Relaxed structures: NbNi3

Superlattices of NbNi3 and MoNi3 were built with (010) interfaces. Each has n planes of Nb and then n of Mo, and n was varied. Each stands free: its atoms and lattice relaxed, so the two kinds of layer share one in-plane lattice. The two pure crystals are given unstrained, in the same structure.

NbNi3 (Pmmn), relaxed in SCAN (VASP):
{"group": "Pmmn", "origin": 2, "cell": {"a": 4.201, "b": 5.051, "c": 4.486}, "sites": [["Nb", "2b", 0.25, 0.75, 0.347], ["Ni", "2a", 0.25, 0.25, 0.3182], ["Ni", "4e", 0.25, 0.5007, 0.8383]]}

NbNi3 (Pmmn), relaxed in PW91 (SIESTA):
{"group": "Pmmn", "origin": 2, "cell": {"a": 4.253, "b": 5.116, "c": 4.547}, "sites": [["Nb", "2b", 0.25, 0.75, 0.3477], ["Ni", "2a", 0.25, 0.25, 0.3204], ["Ni", "4e", 0.25, 0.5003, 0.8399]]}

NbMoNi6 (Pmm2), 1 + 1 superlattice, relaxed in PBE (VASP):
{"group": "Pmm2", "cell": {"a": 4.248, "b": 5.069, "c": 4.504}, "sites": [["Mo", "1b", 0, 0.5, 0.6511], ["Nb", "1c", 0.5, 0, 0.3457], ["Ni", "1a", 0, 0, 0.6783], ["Ni", "1d", 0.5, 0.5, 0.3332], ["Ni", "2g", 0, 0.2542, 0.1577], ["Ni", "2h", 0.5, 0.2554, 0.8382]]}

NbMoNi6 (Pmm2), 1 + 1 superlattice, relaxed in SCAN (VASP):
{"group": "Pmm2", "cell": {"a": 4.2, "b": 5.0, "c": 4.443}, "sites": [["Mo", "1b", 0, 0.5, 0.6505], ["Nb", "1c", 0.5, 0, 0.346], ["Ni", "1a", 0, 0, 0.6797], ["Ni", "1d", 0.5, 0.5, 0.334], ["Ni", "2g", 0, 0.2549, 0.157], ["Ni", "2h", 0.5, 0.256, 0.8379]]}

NbMoNi6 (Pmm2), 1 + 1 superlattice, relaxed in PW91 (SIESTA):
{"group": "Pmm2", "cell": {"a": 4.239, "b": 5.081, "c": 4.501}, "sites": [["Mo", "1b", 0, 0.5, 0.6519], ["Nb", "1c", 0.5, 0, 0.3447], ["Ni", "1a", 0, 0, 0.6771], ["Ni", "1d", 0.5, 0.5, 0.3332], ["Ni", "2g", 0, 0.2546, 0.158], ["Ni", "2h", 0.5, 0.2555, 0.8385]]}

NbMoNi6 (P21/m), 2 + 2 superlattice, relaxed in SCAN (VASP):
{"group": "P2_1/m", "cell": {"a": 4.439, "b": 4.199, "c": 9.999, "beta": 90.0}, "sites": [["Mo", "2e", 0.3455, 0.75, 0.6256], ["Nb", "2e", 0.3524, 0.75, 0.1253], ["Ni", "2e", 0.1501, 0.25, 0.7458], ["Ni", "2e", 0.1576, 0.25, 0.0003], ["Ni", "2e", 0.1582, 0.25, 0.5002], ["Ni", "2e", 0.1643, 0.25, 0.2532], ["Ni", "2e", 0.3143, 0.75, 0.8715], ["Ni", "2e", 0.3374, 0.75, 0.3794]]}

NbMoNi6 (P21/m), 2 + 2 superlattice, relaxed in PW91 (SIESTA):
{"group": "P2_1/m", "cell": {"a": 4.497, "b": 4.241, "c": 10.168, "beta": 90.01}, "sites": [["Mo", "2e", 0.3455, 0.75, 0.625], ["Nb", "2e", 0.3476, 0.75, 0.1255], ["Ni", "2e", 0.1579, 0.25, 0.7456], ["Ni", "2e", 0.1595, 0.25, 0.0004], ["Ni", "2e", 0.1601, 0.25, 0.5002], ["Ni", "2e", 0.1615, 0.25, 0.2531], ["Ni", "2e", 0.3207, 0.75, 0.872], ["Ni", "2e", 0.3355, 0.75, 0.3783]]}

MoNi3 (Pmmn), relaxed in SCAN (VASP):
{"group": "Pmmn", "origin": 2, "cell": {"a": 4.185, "b": 4.956, "c": 4.401}, "sites": [["Mo", "2b", 0.25, 0.75, 0.3451], ["Ni", "2a", 0.25, 0.25, 0.3338], ["Ni", "4e", 0.25, 0.001, 0.8402]]}
